Computed properties of RhIn6 (P4/mmm)

This crystal was modelled from NiIn6 (P4/mmm) by replacing Ni by Rh.

Our DFT code relaxed the cell in r2SCAN, with our DFT code's soft PAW datasets, plane waves to 500 eV, Gaussian smearing of 0.1 eV. A copy was also relaxed with PBEsol (our DFT code), the machine-learned potential SevenNet-0 and BEEF-vdW (VASP).

Computing times, on virtual CPUs of a shared AMD EPYC server
Method | k-points | One run
r2SCAN (our DFT code) | 9×9×5 | 35 s on 1 CPU
r2SCAN (VASP) | 9×9×5 | not given
PBEsol (our DFT code) | 9×9×5 | 33 s on 1 CPU
BEEF-vdW (VASP) | 9×9×5 | not given
r2SCAN (our DFT code, second run) | 9×9×5 | 28 s on 1 CPU
HSE06 (our DFT code) | 7×7×4 | 47 s on 4 CPUs
HISS+SOC (our DFT code) | 7×7×4 | 2.2 min on 16 CPUs
SevenNet-0 | n/a | under 1 s on 1 CPU
PBEsol+DMFT (w2dynamics) | 8×8×4 | not given
One run is the wall time to compute the 7-atom cell from scratch, at fixed geometry with those k-points, plus any analysis of its bands, orbitals and charges, which differs between methods. DMFT's k-points and times are for primitive cells, which can have fewer atoms, and one run covers its bands and all the iterations of its loop.

BEEF-vdW is a GGA with nonlocal correlation for dispersion forces, fitted with surface chemistry in mind. The density of states is a broadened average over interpolated bands, and can be 20% or more from the value at the Fermi level itself.

{"space_group": "P4/mmm (No. 123)", "abc_angstrom": [4.586, 4.586, 7.945], "angles": [90, 90, 90], "sites": [["Rh", "1a", 0, 0, 0], ["In", "1b", 0, 0, 0.5], ["In", "1d", 0.5, 0.5, 0.5], ["In", "4i", 0, 0.5, 0.1935]]}

Property | Method and value
Formation energy (eV/atom) | r2SCAN gives −0.144, PBEsol gives −0.100, SevenNet-0 gives −0.153, BEEF-vdW gives −0.085
Volume per atom (Å³) | r2SCAN gives 23.88, PBEsol gives 23.37, SevenNet-0 gives 25.17, BEEF-vdW gives 25.82
Bulk modulus (GPa) | PBEsol gives 60
Density of states at E_F (states/eV per atom) | r2SCAN gives 0.44, PBEsol gives 0.47, BEEF-vdW gives 0.53
Shear modulus (GPa) | PBEsol gives 5
Debye temperature from elasticity (K) | PBEsol gives 96
Highest phonon at Γ (cm⁻¹) | PBEsol gives 171, SevenNet-0 gives 157

It has no band gap in r2SCAN. It has none in HSE06 or HISS+SOC either. Dynamical mean-field theory (PBEsol+DMFT in w2dynamics; U = 4.5 eV and J = 0.67 eV on Rh d) describes the paramagnet at 600 K. Such results depend on U and J. The paramagnet is a Fermi liquid. It has a mass enhancement of 1.0 and no large unscreened d moment.

At 0 K, PBEsol finds an imaginary vibration in a supercell of 126 atoms, which may only come from too few k-points.